Relaxed structures: Cs4ClI3

In Cs4ClI3, one Cs atom in 16 (next to 1 Cl and 5 I) was replaced by K, Rb or Ba. All runs used one cell of 32 atoms, in which the atoms and the lattice relaxed.

Cs4ClI3 (Cmmm), relaxed in HSE06:
{"group": "Cmmm", "cell": {"a": 10.82, "b": 15.265, "c": 5.389}, "sites": [["Cl", "2d", 0, 0, 0.5], ["Cs", "4g", 0.2333, 0, 0], ["Cs", "4j", 0, 0.2399, 0.5], ["I", "2c", 0, 0.5, 0.5], ["I", "4e", 0.25, 0.25, 0]]}

K substituting for Cs (next to 1 Cl and 5 I) in Cs4ClI3 (Cmmm), 1 in 16, relaxed in r2SCAN:
{"group": "Imm2", "cell": {"a": 10.697, "b": 21.315, "c": 15.155}, "sites": [["Cl", "2a", 0, 0, 0.9992], ["Cl", "2b", 0, 0.5, 0.9903], ["Cl", "4d", 0, 0.2484, 0.0018], ["Cs", "2a", 0, 0, 0.2397], ["Cs", "2a", 0, 0, 0.7605], ["Cs", "2b", 0, 0.5, 0.2411], ["Cs", "4d", 0, 0.2434, 0.2399], ["Cs", "4d", 0, 0.2505, 0.7611], ["Cs", "8e", 0.2282, 0.376, 0.9994], ["Cs", "8e", 0.2334, 0.1246, 0.0005], ["I", "2a", 0, 0, 0.501], ["I", "2b", 0, 0.5, 0.507], ["I", "4d", 0, 0.2482, 0.4991], ["I", "8e", 0.2368, 0.3819, 0.7499], ["I", "8e", 0.2465, 0.3733, 0.2501], ["K", "2b", 0, 0.5, 0.758]]}

K substituting for Cs (next to 1 Cl and 5 I) in Cs4ClI3 (Cmmm), 1 in 16, relaxed in PBEsol:
{"group": "Imm2", "cell": {"a": 10.52, "b": 20.907, "c": 14.886}, "sites": [["Cl", "2a", 0, 0, 0.0074], ["Cl", "2b", 0, 0.5, 0.0008], ["Cl", "4d", 0, 0.2516, 0.9982], ["Cs", "2a", 0, 0, 0.7585], ["Cs", "2b", 0, 0.5, 0.2398], ["Cs", "2b", 0, 0.5, 0.7603], ["Cs", "4d", 0, 0.2495, 0.2393], ["Cs", "4d", 0, 0.2562, 0.7599], ["Cs", "8e", 0.2289, 0.1239, 0.0006], ["Cs", "8e", 0.2339, 0.3753, 0.9996], ["I", "2a", 0, 0, 0.4934], ["I", "2b", 0, 0.5, 0.4991], ["I", "4d", 0, 0.2517, 0.5009], ["I", "8e", 0.2376, 0.1186, 0.2502], ["I", "8e", 0.2467, 0.1266, 0.75], ["K", "2a", 0, 0, 0.2425]]}

K substituting for Cs (next to 1 Cl and 5 I) in Cs4ClI3 (Cmmm), 1 in 16, relaxed in HSE06:
{"group": "Imm2", "cell": {"a": 10.751, "b": 21.396, "c": 15.224}, "sites": [["Cl", "2a", 0, 0, 0.0081], ["Cl", "2b", 0, 0.5, 0.001], ["Cl", "4d", 0, 0.2517, 0.9981], ["Cs", "2a", 0, 0, 0.7571], ["Cs", "2b", 0, 0.5, 0.2401], ["Cs", "2b", 0, 0.5, 0.7596], ["Cs", "4d", 0, 0.2495, 0.2401], ["Cs", "4d", 0, 0.2556, 0.7597], ["Cs", "8e", 0.2298, 0.1238, 0.0007], ["Cs", "8e", 0.2348, 0.3753, 0.9995], ["I", "2a", 0, 0, 0.4929], ["I", "2b", 0, 0.5, 0.4989], ["I", "4d", 0, 0.2518, 0.5013], ["I", "8e", 0.238, 0.1187, 0.2501], ["I", "8e", 0.247, 0.1264, 0.75], ["K", "2a", 0, 0, 0.2428]]}

Rb substituting for Cs (next to 1 Cl and 5 I) in Cs4ClI3 (Cmmm), 1 in 16, relaxed in r2SCAN:
{"group": "Imm2", "cell": {"a": 10.727, "b": 21.388, "c": 15.175}, "sites": [["Cl", "2a", 0, 0, 0.006], ["Cl", "2b", 0, 0.5, 0.0005], ["Cl", "4d", 0, 0.251, 0.999], ["Cs", "2a", 0, 0, 0.7601], ["Cs", "2b", 0, 0.5, 0.2394], ["Cs", "2b", 0, 0.5, 0.7605], ["Cs", "4d", 0, 0.2498, 0.2391], ["Cs", "4d", 0, 0.2538, 0.7603], ["Cs", "8e", 0.2297, 0.1244, 0.0003], ["Cs", "8e", 0.2327, 0.3752, 0.9997], ["I", "2a", 0, 0, 0.496], ["I", "2b", 0, 0.5, 0.4993], ["I", "4d", 0, 0.251, 0.5005], ["I", "8e", 0.2426, 0.1212, 0.25], ["I", "8e", 0.2479, 0.1259, 0.75], ["Rb", "2a", 0, 0, 0.2407]]}

Rb substituting for Cs (next to 1 Cl and 5 I) in Cs4ClI3 (Cmmm), 1 in 16, relaxed in PBEsol:
{"group": "Imm2", "cell": {"a": 10.549, "b": 20.977, "c": 14.902}, "sites": [["Cl", "2a", 0, 0, 0.9995], ["Cl", "2b", 0, 0.5, 0.9951], ["Cl", "4d", 0, 0.2491, 0.001], ["Cs", "2a", 0, 0, 0.2396], ["Cs", "2a", 0, 0, 0.7604], ["Cs", "2b", 0, 0.5, 0.2402], ["Cs", "4d", 0, 0.2465, 0.2399], ["Cs", "4d", 0, 0.2502, 0.7607], ["Cs", "8e", 0.2305, 0.3756, 0.9997], ["Cs", "8e", 0.2332, 0.1248, 0.0002], ["I", "2a", 0, 0, 0.5006], ["I", "2b", 0, 0.5, 0.5037], ["I", "4d", 0, 0.249, 0.4996], ["I", "8e", 0.2433, 0.3785, 0.7499], ["I", "8e", 0.2481, 0.3742, 0.25], ["Rb", "2b", 0, 0.5, 0.7592]]}

Rb substituting for Cs (next to 1 Cl and 5 I) in Cs4ClI3 (Cmmm), 1 in 16, relaxed in HSE06:
{"group": "Imm2", "cell": {"a": 10.781, "b": 21.467, "c": 15.24}, "sites": [["Cl", "2a", 0, 0, 0.0052], ["Cl", "2b", 0, 0.5, 0.0006], ["Cl", "4d", 0, 0.251, 0.9989], ["Cs", "2a", 0, 0, 0.7586], ["Cs", "2b", 0, 0.5, 0.24], ["Cs", "2b", 0, 0.5, 0.7598], ["Cs", "4d", 0, 0.2498, 0.24], ["Cs", "4d", 0, 0.2532, 0.7598], ["Cs", "8e", 0.2313, 0.1243, 0.0004], ["Cs", "8e", 0.2342, 0.3752, 0.9997], ["I", "2a", 0, 0, 0.4959], ["I", "2b", 0, 0.5, 0.4993], ["I", "4d", 0, 0.251, 0.5007], ["I", "8e", 0.2434, 0.1216, 0.25], ["I", "8e", 0.2483, 0.1257, 0.75], ["Rb", "2a", 0, 0, 0.241]]}

Ba substituting for Cs (next to 1 Cl and 5 I) in Cs4ClI3 (Cmmm), 1 in 16, spin-polarized, relaxed in r2SCAN:
{"group": "Imm2", "cell": {"a": 10.732, "b": 21.201, "c": 15.214}, "sites": [["Ba", "2b", 0, 0.5, 0.758], ["Cl", "2a", 0, 0, 0.9965], ["Cl", "2b", 0, 0.5, 0.9599], ["Cl", "4d", 0, 0.2494, 0.0015], ["Cs", "2a", 0, 0, 0.2368], ["Cs", "2a", 0, 0, 0.7573], ["Cs", "2b", 0, 0.5, 0.2684], ["Cs", "4d", 0, 0.2424, 0.2402], ["Cs", "4d", 0, 0.2505, 0.7605], ["Cs", "8e", 0.228, 0.1262, 0.0005], ["Cs", "8e", 0.2311, 0.3746, 0.9996], ["I", "2a", 0, 0, 0.4982], ["I", "2b", 0, 0.5, 0.524], ["I", "4d", 0, 0.25, 0.4988], ["I", "8e", 0.2342, 0.3836, 0.7494], ["I", "8e", 0.2449, 0.3734, 0.2503]]}

Ba substituting for Cs (next to 1 Cl and 5 I) in Cs4ClI3 (Cmmm), 1 in 16, spin-polarized, relaxed in PBEsol:
{"group": "Imm2", "cell": {"a": 10.541, "b": 20.784, "c": 14.941}, "sites": [["Ba", "2b", 0, 0.5, 0.7585], ["Cl", "2a", 0, 0, 0.9957], ["Cl", "2b", 0, 0.5, 0.9606], ["Cl", "4d", 0, 0.2493, 0.0016], ["Cs", "2a", 0, 0, 0.2367], ["Cs", "2a", 0, 0, 0.7565], ["Cs", "2b", 0, 0.5, 0.2698], ["Cs", "4d", 0, 0.2424, 0.2406], ["Cs", "4d", 0, 0.2505, 0.7601], ["Cs", "8e", 0.2283, 0.1262, 0.0004], ["Cs", "8e", 0.2318, 0.3745, 0.9995], ["I", "2a", 0, 0, 0.4979], ["I", "2b", 0, 0.5, 0.5247], ["I", "4d", 0, 0.2501, 0.4988], ["I", "8e", 0.2343, 0.3837, 0.7493], ["I", "8e", 0.2448, 0.3734, 0.2501]]}

Ba substituting for Cs (next to 1 Cl and 5 I) in Cs4ClI3 (Cmmm), 1 in 16, spin-polarized, relaxed in HSE06:
{"group": "Imm2", "cell": {"a": 10.862, "b": 21.438, "c": 15.436}, "sites": [["Ba", "2b", 0, 0.5, 0.7556], ["Cl", "2a", 0, 0, 0.9994], ["Cl", "2b", 0, 0.5, 0.9499], ["Cl", "4d", 0, 0.2486, 0.0026], ["Cs", "2a", 0, 0, 0.2388], ["Cs", "2a", 0, 0, 0.7564], ["Cs", "2b", 0, 0.5, 0.2735], ["Cs", "4d", 0, 0.2448, 0.2408], ["Cs", "4d", 0, 0.2487, 0.7587], ["Cs", "8e", 0.228, 0.1267, 0.9998], ["Cs", "8e", 0.2326, 0.3748, 0.0006], ["I", "2a", 0, 0, 0.4977], ["I", "2b", 0, 0.5, 0.527], ["I", "4d", 0, 0.2496, 0.4979], ["I", "8e", 0.2303, 0.3849, 0.7492], ["I", "8e", 0.245, 0.3739, 0.2508]]}
